Relaxed structures: Pb4Sn3Se2Te5

In Pb4Sn3Se2Te5, one Pb atom in 12 (site 4 of 4) was replaced by Na, In or Sb. All runs used one cell of 42 atoms, in which the atoms and the lattice relaxed.

Sb substituting for Pb (site 4 of 4) in Pb4Sn3Se2Te5 (Cm), 1 in 12, relaxed in LDA (CP2K):
42
Lattice="0.0135 -7.5305 -0.0194 -6.5418 3.7769 0.0388 2.2919 -1.3232 -25.4572" pbc="T T T"
Pb -2.061 -6.332 -23.593
Pb -4.247 -2.564 -23.573
Sb 0.107 -2.57 -23.64
Te -2.04 -3.789 -21.699
Te 0.09 -0.1 -21.699
Te -4.317 -0.015 -21.698
Pb -4.248 -5.055 -19.769
Pb 0.095 -5.086 -19.788
Pb -2.096 -1.298 -19.759
Se -2.094 -6.31 -18.085
Se -4.282 -2.546 -18.065
Se 0.069 -2.548 -18.092
Pb -2.091 -3.8 -16.422
Pb 0.074 -0.05 -16.422
Pb -4.279 -0.037 -16.4
Te 0.065 -5.052 -14.476
Te -2.121 -1.283 -14.46
Te -4.306 2.485 -14.437
Pb -2.103 -6.305 -12.598
Pb -4.291 -2.541 -12.579
Pb 0.069 -2.548 -12.602
Se 0.054 -7.552 -10.856
Se -2.133 -3.786 -10.836
Se -4.316 -0.016 -10.816
Sn 0.063 -5.055 -9.316
Sn -4.29 -5.042 -9.297
Sn -2.127 -1.28 -9.286
Te -4.323 -2.517 -7.378
Te 0.029 -2.524 -7.391
Te -2.154 1.241 -7.378
Sn -2.136 -3.778 -5.603
Sn -4.325 -0.01 -5.597
Sn 0.032 -0.022 -5.603
Te 0.02 -5.026 -3.707
Te -2.159 -1.261 -3.683
Te -4.351 2.512 -3.669
Sn -2.15 -6.264 -1.917
Sn -4.35 -2.521 -1.898
Sn 0.021 -2.52 -1.926
Te -2.177 -3.718 -0.017
Te -4.315 -0.016 0.02
Te -0.041 -0.017 -0.017
